Relaxed structures: ScInGe2O7

In ScInGe2O7, a fraction x of the Ge atoms was replaced by Si. Every composition used one cell of 11 atoms with 2 of these sites, and the atoms and the lattice relaxed.

ScInGe2O7 (C2), relaxed in WC (SIESTA):
{"group": "C2", "cell": {"a": 6.652, "b": 8.812, "c": 4.941, "beta": 102.26}, "sites": [["Ge", "4c", 0.2349, 0.0023, 0.4072], ["In", "2a", 0, 0.7031, 0], ["O", "2b", 0, 0.9519, 0.5], ["O", "4c", 0.0842, 0.5051, 0.2687], ["O", "4c", 0.2231, 0.1718, 0.2106], ["O", "4c", 0.2462, 0.3356, 0.7941], ["Sc", "2a", 0, 0.3155, 0]]}

ScInSiGeO7 (P1), relaxed in PBE (VASP):
11
Lattice="3.334 -4.3872 -0.0261 3.3367 4.3892 0.0037 -1.066 0.016 4.7545" pbc="T T T"
Sc 3.324 -1.648 -0.004
O 1.384 -1.332 1
O 1.248 1.379 1.038
O 3.767 0.008 1.207
Si 1.062 0.003 1.938
O 2.869 4.256 2.471
Ge 4.495 0.022 2.812
O 1.963 0.006 3.334
O 4.164 -1.442 3.758
O 4.283 1.502 3.751
In 2.269 1.732 4.738

ScInSiGeO7 (P1), relaxed in WC (SIESTA):
11
Lattice="3.2864 -4.3606 -0.0111 3.2654 4.3443 0.0429 -1.0085 0.0319 4.7282" pbc="T T T"
Sc 3.26 -1.664 0.025
O 1.372 -1.323 1.014
O 1.228 1.382 1.057
O 3.767 -0.003 1.163
Si 1.061 0.006 1.965
O -0.424 -0.136 2.611
Ge 4.358 0.023 2.831
O 2.053 0.008 3.312
O 4.073 -1.501 3.714
O 4.215 1.542 3.741
In 2.25 1.759 4.731

ScInSi2O7 (C2), relaxed in WC (SIESTA):
{"group": "C2", "cell": {"a": 6.586, "b": 8.582, "c": 4.706, "beta": 102.42}, "sites": [["In", "2a", 0, 0.6972, 0], ["O", "2b", 0, 0.987, 0.5], ["O", "4c", 0.1033, 0.4982, 0.2791], ["O", "4c", 0.2285, 0.161, 0.2192], ["O", "4c", 0.2469, 0.8432, 0.2148], ["Sc", "2a", 0, 0.3103, 0], ["Si", "4c", 0.2256, 0.0003, 0.4098]]}
